Relaxed structures: HfSnSe4

Hydrostatic pressure was applied to HfSnSe4. The atoms and the lattice relaxed at each pressure.

HfSnSe4 (P-4m2), at 0.5 GPa, relaxed in PBEsol (VASP):
{"group": "P-4m2", "cell": {"a": 4.545, "c": 7.006}, "sites": [["Hf", "1a", 0, 0, 0], ["Se", "2g", 0, 0.5, 0.2931], ["Se", "2g", 0, 0.5, 0.8223], ["Sn", "1c", 0.5, 0.5, 0.5]]}

HfSnSe4 (P-4m2), at 1 GPa, relaxed in PBEsol (VASP):
{"group": "P-4m2", "cell": {"a": 4.537, "c": 6.979}, "sites": [["Hf", "1a", 0, 0, 0], ["Se", "2g", 0, 0.5, 0.2926], ["Se", "2g", 0, 0.5, 0.8215], ["Sn", "1c", 0.5, 0.5, 0.5]]}

HfSnSe4 (P-4m2), at 1.5 GPa, relaxed in PBEsol (VASP):
{"group": "P-4m2", "cell": {"a": 4.529, "c": 6.954}, "sites": [["Hf", "1a", 0, 0, 0], ["Se", "2g", 0, 0.5, 0.2922], ["Se", "2g", 0, 0.5, 0.8207], ["Sn", "1c", 0.5, 0.5, 0.5]]}

HfSnSe4 (P-4m2), at 2 GPa, relaxed in PBEsol (VASP):
{"group": "P-4m2", "cell": {"a": 4.522, "c": 6.93}, "sites": [["Hf", "1a", 0, 0, 0], ["Se", "2g", 0, 0.5, 0.2917], ["Se", "2g", 0, 0.5, 0.8199], ["Sn", "1c", 0.5, 0.5, 0.5]]}
